Trigonal RuCu4 from first principles

This crystal was built from NiCu4 (R-3m; itself made from Cu by substitution) by replacing Ni by Ru.

How was it computed?
r2SCAN: meta-GGA DFT (VASP), gave the structure
PET-OMat-S: machine-learned potential, relaxed for itself
AM05: plane-wave DFT (VASP), at the r2SCAN geometry

Computing times, on virtual CPUs of a shared Intel Xeon server
Method | k-points | One run
r2SCAN (VASP) | 18×18×18 | 3.1 min on 16 CPUs
AM05 (VASP) | 18×18×18 | 4.8 min on 2 CPUs
MS2 (VASP) | 18×18×18 | 11 min on 6 CPUs
PET-OMat-S | n/a | under 1 s on 1 CPU
One run is the wall time to compute the 5-atom cell from scratch, at fixed geometry with those k-points, plus any analysis of its bands, orbitals and charges, which differs between methods.

The density of states is a broadened average over interpolated bands, and can be 20% or more from the value at the Fermi level itself.

Where are the atoms?
data_RuCu4
_symmetry_space_group_name_H-M 'R-3m'
_symmetry_Int_Tables_number 166
_cell_length_a 2.583
_cell_length_b 2.583
_cell_length_c 31.391
_cell_angle_alpha 90
_cell_angle_beta 90
_cell_angle_gamma 120
loop_
_atom_site_label
_atom_site_fract_x
_atom_site_fract_y
_atom_site_fract_z
Ru1 0 0 0
Cu1 0 0 0.1992
Cu2 0 0 0.4027

What does the calculation predict?
Method | Formation energy (eV/atom) | Volume per atom (Å³) | Bulk modulus (GPa) | Density of states at E_F (states/eV per atom)
r2SCAN | 0.132 | 12.09 | n/a | 0.62
PET-OMat-S | 0.125 | 12.38 | 164 | n/a
AM05 | n/a | n/a | n/a | 0.68

It has no band gap in r2SCAN, and the states at the Fermi level are mainly Ru d and Cu d.

What is known of its stability?
At 0 K, PET-OMat-S finds no imaginary vibration in a supercell of 80 atoms. In r2SCAN it is unstable against its elements.